Relaxed structures: Rh3Ga5

In Rh3Ga5, one Ga atom in 20 (site 2 of 5) was replaced by Al or Hg. All runs used one cell of 32 atoms, in which the atoms and the lattice relaxed.

Rh3Ga5 (P-1), relaxed in r2SCAN:
{"group": "P-1", "cell": {"a": 4.97, "b": 6.645, "c": 7.896, "alpha": 100.82, "beta": 104.59, "gamma": 101.45}, "sites": [["Ga", "2i", 0.0504, 0.6406, 0.2727], ["Ga", "2i", 0.1805, 0.9734, 0.8722], ["Ga", "2i", 0.2729, 0.0387, 0.5356], ["Ga", "2i", 0.4153, 0.6785, 0.0481], ["Ga", "2i", 0.4593, 0.5948, 0.6525], ["Rh", "2i", 0.0465, 0.3048, 0.4224], ["Rh", "2i", 0.1359, 0.3273, 0.0499], ["Rh", "2i", 0.3479, 0.0132, 0.2241]]}

Rh3Ga5 (P-1), relaxed in PBEsol:
{"group": "P-1", "cell": {"a": 4.948, "b": 6.606, "c": 7.856, "alpha": 100.8, "beta": 104.55, "gamma": 101.07}, "sites": [["Ga", "2i", 0.0498, 0.6435, 0.2741], ["Ga", "2i", 0.1859, 0.9725, 0.8729], ["Ga", "2i", 0.2757, 0.0432, 0.5398], ["Ga", "2i", 0.4166, 0.6779, 0.0506], ["Ga", "2i", 0.4575, 0.594, 0.6535], ["Rh", "2i", 0.0463, 0.3058, 0.4202], ["Rh", "2i", 0.1348, 0.3268, 0.0505], ["Rh", "2i", 0.342, 0.0137, 0.2237]]}

Rh3Ga5 (P-1), relaxed in r2SCAN+rVV10:
{"group": "P-1", "cell": {"a": 4.951, "b": 6.62, "c": 7.867, "alpha": 100.77, "beta": 104.57, "gamma": 101.44}, "sites": [["Ga", "2i", 0.052, 0.642, 0.2733], ["Ga", "2i", 0.1819, 0.974, 0.8723], ["Ga", "2i", 0.2737, 0.0401, 0.5366], ["Ga", "2i", 0.4148, 0.6783, 0.047], ["Ga", "2i", 0.4588, 0.5937, 0.6526], ["Rh", "2i", 0.0457, 0.3047, 0.4216], ["Rh", "2i", 0.1353, 0.3272, 0.0503], ["Rh", "2i", 0.3471, 0.0136, 0.2241]]}

Rh3Ga5 (P-1), relaxed in HSE06:
{"group": "P-1", "cell": {"a": 4.958, "b": 6.663, "c": 7.881, "alpha": 100.79, "beta": 104.76, "gamma": 101.74}, "sites": [["Ga", "2i", 0.0514, 0.6418, 0.2739], ["Ga", "2i", 0.177, 0.9741, 0.8718], ["Ga", "2i", 0.2783, 0.0497, 0.54], ["Ga", "2i", 0.4131, 0.678, 0.0452], ["Ga", "2i", 0.4597, 0.5937, 0.6531], ["Rh", "2i", 0.0416, 0.3035, 0.4212], ["Rh", "2i", 0.1328, 0.3266, 0.0487], ["Rh", "2i", 0.3519, 0.016, 0.2243]]}

Al substituting for Ga (site 2 of 5) in Rh3Ga5 (P-1), 1 in 20, relaxed in r2SCAN:
32
Lattice="-3.6593 -6.5157 -0.0033 2.9752 -1.9246 7.3906 -6.2683 6.5229 -0.0017" pbc="T T T"
Ga -7.548 -2.177 0.327
Rh -3.505 -4.481 0.364
Ga -2.574 -2.187 0.362
Rh -4.816 2.039 0.365
Ga -6.157 -0.066 0.936
Ga -1.18 -0.069 0.933
Rh -8.667 -0.333 1.649
Rh -3.702 -0.342 1.657
Ga -4.795 -2.861 2.015
Ga -6.088 3.657 2.012
Ga -2.195 -4.543 2.569
Ga -3.499 1.973 2.568
Rh -5.97 1.178 3.114
Rh -1.011 1.175 3.12
Ga -7.191 -1.141 3.422
Ga -2.231 -1.148 3.43
Ga -4.73 -0.774 3.963
Ga 0.235 -0.78 3.963
Rh -5.946 -3.086 4.278
Rh -0.981 -3.096 4.269
Ga -3.455 -3.896 4.82
Ga -4.756 2.627 4.82
Ga -0.851 -5.58 5.373
Ga -2.164 0.947 5.374
Rh -3.27 -1.585 5.739
Rh 1.724 -1.582 5.731
Ga -0.803 -1.852 6.448
Al -5.77 -1.843 6.459
Rh -2.131 -3.963 7.019
Ga -4.373 0.276 7.027
Ga 0.59 0.266 7.028
Rh -3.43 2.564 7.014

Al substituting for Ga (site 2 of 5) in Rh3Ga5 (P-1), 1 in 20, relaxed in PBEsol:
32
Lattice="-3.6661 -6.4987 -0.016 2.9652 -1.8965 7.364 -6.2183 6.4713 -0.002" pbc="T T T"
Ga -7.518 -2.207 0.345
Rh -3.511 -4.477 0.356
Ga -2.568 -2.194 0.37
Rh -4.793 2.008 0.364
Ga -6.155 -0.079 0.92
Ga -1.202 -0.064 0.924
Rh -8.659 -0.358 1.629
Rh -3.714 -0.348 1.642
Ga -4.79 -2.846 2.007
Ga -6.058 3.637 2.011
Ga -2.189 -4.521 2.543
Ga -3.464 1.962 2.548
Rh -5.934 1.167 3.08
Rh -0.994 1.181 3.092
Ga -7.16 -1.178 3.368
Ga -2.22 -1.166 3.381
Ga -4.707 -0.761 3.969
Ga 0.235 -0.748 3.979
Rh -5.927 -3.098 4.263
Rh -0.984 -3.091 4.263
Ga -3.457 -3.889 4.801
Ga -4.729 2.597 4.806
Ga -0.85 -5.566 5.334
Ga -2.135 0.927 5.341
Rh -3.221 -1.582 5.712
Rh 1.746 -1.565 5.713
Al -5.714 -1.855 6.428
Ga -0.771 -1.846 6.425
Rh -2.122 -3.938 6.98
Ga -4.345 0.278 6.977
Ga 0.596 0.284 6.983
Rh -3.391 2.554 6.983

Al substituting for Ga (site 2 of 5) in Rh3Ga5 (P-1), 1 in 20, relaxed in r2SCAN+rVV10:
32
Lattice="-3.6473 -6.4914 -0.0072 2.9649 -1.9128 7.3671 -6.244 6.4964 0.0007" pbc="T T T"
Ga -7.52 -2.172 0.319
Rh -3.497 -4.466 0.363
Ga -2.565 -2.179 0.352
Rh -4.801 2.028 0.367
Ga -6.141 -0.07 0.932
Ga -1.183 -0.071 0.93
Rh -8.64 -0.332 1.643
Rh -3.693 -0.339 1.65
Ga -4.774 -2.842 2.011
Ga -6.061 3.651 2.011
Ga -2.186 -4.518 2.557
Ga -3.484 1.973 2.559
Rh -5.949 1.176 3.098
Rh -1.007 1.174 3.104
Ga -7.165 -1.144 3.403
Ga -2.222 -1.149 3.412
Ga -4.713 -0.763 3.956
Ga 0.234 -0.767 3.958
Rh -5.922 -3.075 4.268
Rh -0.975 -3.084 4.26
Ga -3.444 -3.885 4.804
Ga -4.739 2.611 4.807
Ga -0.852 -5.563 5.349
Ga -2.159 0.937 5.352
Rh -3.251 -1.577 5.72
Rh 1.722 -1.573 5.713
Al -5.742 -1.832 6.438
Ga -0.793 -1.839 6.428
Rh -2.119 -3.942 6.992
Ga -4.356 0.279 7.012
Ga 0.589 0.269 7.013
Rh -3.413 2.559 6.991

Al substituting for Ga (site 2 of 5) in Rh3Ga5 (P-1), 1 in 20, relaxed in HSE06:
32
Lattice="-3.6297 -6.5165 0.0094 2.9538 -1.9408 7.36 -6.2721 6.5542 0.0118" pbc="T T T"
Ga -7.524 -2.158 0.335
Ga -2.567 -2.182 0.345
Rh -3.494 -4.485 0.363
Rh -4.823 2.056 0.365
Ga -1.164 -0.073 0.938
Ga -6.122 -0.054 0.954
Rh -8.631 -0.289 1.665
Rh -3.678 -0.314 1.663
Ga -4.777 -2.848 2.032
Ga -6.09 3.688 2.027
Ga -2.182 -4.538 2.562
Ga -3.505 1.995 2.565
Rh -5.986 1.193 3.11
Rh -1.039 1.175 3.102
Ga -7.182 -1.185 3.398
Ga -2.235 -1.206 3.397
Ga -4.725 -0.7 3.994
Ga 0.229 -0.72 3.981
Rh -5.91 -3.065 4.293
Rh -0.958 -3.094 4.267
Ga -3.441 -3.902 4.818
Ga -4.762 2.637 4.82
Ga -0.848 -5.595 5.351
Ga -2.174 0.953 5.354
Rh -3.295 -1.6 5.731
Rh 1.695 -1.609 5.706
Ga -0.833 -1.851 6.427
Al -5.788 -1.83 6.453
Rh -2.12 -3.966 7.014
Ga -4.378 0.283 7.035
Ga 0.575 0.257 7.026
Rh -3.436 2.58 7.008

Hg substituting for Ga (site 2 of 5) in Rh3Ga5 (P-1), 1 in 20, relaxed in r2SCAN:
32
Lattice="-3.6994 -6.5056 -0.0432 3.021 -1.8847 7.4456 -6.3427 6.517 0.023" pbc="T T T"
Ga -2.625 -2.143 0.303
Rh -3.604 -4.394 0.398
Ga -7.637 -2.17 0.363
Rh -4.862 2.051 0.386
Ga -6.211 -0.07 0.952
Ga -1.157 -0.07 0.963
Rh -3.754 -0.344 1.645
Rh -8.747 -0.332 1.71
Ga -4.841 -2.826 1.981
Ga -6.166 3.657 2.053
Ga -2.222 -4.517 2.578
Ga -3.564 1.954 2.56
Rh -0.967 1.186 3.143
Rh -6.051 1.18 3.158
Ga -2.227 -1.105 3.408
Ga -7.269 -1.137 3.479
Ga -4.746 -0.785 3.961
Ga 0.246 -0.76 3.991
Rh -6.056 -3.165 4.143
Rh -0.992 -3.082 4.281
Ga -3.511 -3.806 4.834
Ga -4.804 2.627 4.858
Ga -0.877 -5.537 5.409
Ga -2.192 0.98 5.405
Rh -3.126 -1.474 5.725
Rh 1.641 -1.571 5.796
Hg -5.754 -1.781 6.387
Ga -0.784 -1.798 6.488
Rh -2.172 -3.885 7.03
Ga 0.606 0.316 7.123
Rh -3.526 2.547 7.112
Ga -4.387 0.28 7.187

Hg substituting for Ga (site 2 of 5) in Rh3Ga5 (P-1), 1 in 20, relaxed in PBEsol:
32
Lattice="-3.7069 -6.4926 -0.0559 3.0082 -1.8554 7.4141 -6.285 6.4639 0.0226" pbc="T T T"
Ga -2.616 -2.162 0.325
Rh -3.606 -4.401 0.39
Ga -7.609 -2.195 0.361
Rh -4.836 2.019 0.383
Ga -6.208 -0.085 0.931
Ga -1.182 -0.064 0.949
Rh -3.766 -0.357 1.63
Rh -8.737 -0.36 1.685
Ga -4.844 -2.82 1.975
Ga -6.123 3.636 2.05
Ga -3.519 1.936 2.538
Ga -2.215 -4.499 2.553
Rh -6.008 1.165 3.119
Rh -0.954 1.193 3.114
Ga -7.23 -1.168 3.421
Ga -2.214 -1.128 3.359
Ga -4.716 -0.771 3.969
Ga 0.245 -0.731 4.004
Rh -6.046 -3.182 4.136
Rh -0.995 -3.079 4.274
Ga -3.519 -3.795 4.812
Ga -4.779 2.599 4.84
Ga -0.878 -5.53 5.366
Ga -2.154 0.96 5.371
Rh -3.079 -1.476 5.698
Rh 1.676 -1.549 5.771
Hg -5.692 -1.797 6.356
Ga -0.746 -1.799 6.465
Rh -2.159 -3.867 6.989
Ga -4.358 0.284 7.121
Ga 0.61 0.335 7.069
Rh -3.483 2.542 7.07

Hg substituting for Ga (site 2 of 5) in Rh3Ga5 (P-1), 1 in 20, relaxed in r2SCAN+rVV10:
32
Lattice="-3.6856 -6.4806 -0.047 3.0108 -1.8736 7.4193 -6.3185 6.4917 0.0252" pbc="T T T"
Ga -7.61 -2.159 0.347
Ga -2.615 -2.135 0.289
Rh -3.594 -4.379 0.398
Rh -4.848 2.042 0.388
Ga -6.193 -0.074 0.946
Ga -1.159 -0.073 0.958
Rh -3.742 -0.341 1.638
Rh -8.719 -0.328 1.7
Ga -4.819 -2.807 1.977
Ga -6.135 3.654 2.051
Ga -2.212 -4.491 2.566
Ga -3.548 1.954 2.551
Rh -6.029 1.178 3.139
Rh -0.967 1.184 3.127
Ga -2.218 -1.108 3.388
Ga -7.241 -1.135 3.458
Ga -4.727 -0.773 3.953
Ga 0.245 -0.749 3.983
Rh -6.032 -3.152 4.135
Rh -0.984 -3.07 4.271
Ga -3.501 -3.795 4.816
Ga -4.788 2.612 4.843
Ga -0.879 -5.524 5.382
Ga -2.186 0.972 5.383
Rh -3.11 -1.469 5.704
Rh 1.643 -1.563 5.774
Hg -5.726 -1.762 6.363
Ga -0.775 -1.784 6.466
Rh -2.158 -3.867 7.001
Ga 0.604 0.317 7.107
Rh -3.506 2.543 7.082
Ga -4.369 0.283 7.176

Hg substituting for Ga (site 2 of 5) in Rh3Ga5 (P-1), 1 in 20, relaxed in HSE06:
32
Lattice="-3.6711 -6.5002 -0.0354 3.0059 -1.8964 7.4142 -6.3532 6.5451 0.0369" pbc="T T T"
Ga -7.629 -2.14 0.344
Ga -2.614 -2.132 0.29
Rh -3.6 -4.381 0.395
Rh -4.873 2.064 0.391
Ga -6.183 -0.06 0.965
Ga -1.128 -0.072 0.959
Rh -3.729 -0.316 1.648
Rh -8.718 -0.288 1.727
Ga -4.827 -2.807 1.995
Ga -6.167 3.689 2.072
Ga -2.216 -4.506 2.574
Ga -3.564 1.98 2.553
Rh -6.067 1.199 3.148
Rh -0.999 1.181 3.121
Ga -2.225 -1.163 3.372
Ga -7.258 -1.173 3.454
Ga -4.733 -0.698 3.985
Ga 0.247 -0.701 4.008
Rh -6.028 -3.152 4.159
Rh -0.974 -3.081 4.283
Ga -3.51 -3.812 4.831
Ga -4.813 2.64 4.855
Ga -0.87 -5.542 5.383
Ga -2.21 0.971 5.382
Rh -3.143 -1.487 5.703
Rh 1.611 -1.598 5.777
Hg -5.77 -1.74 6.377
Ga -0.811 -1.79 6.465
Rh -2.161 -3.878 7.019
Ga 0.588 0.313 7.118
Rh -3.527 2.56 7.102
Ga -4.393 0.296 7.197
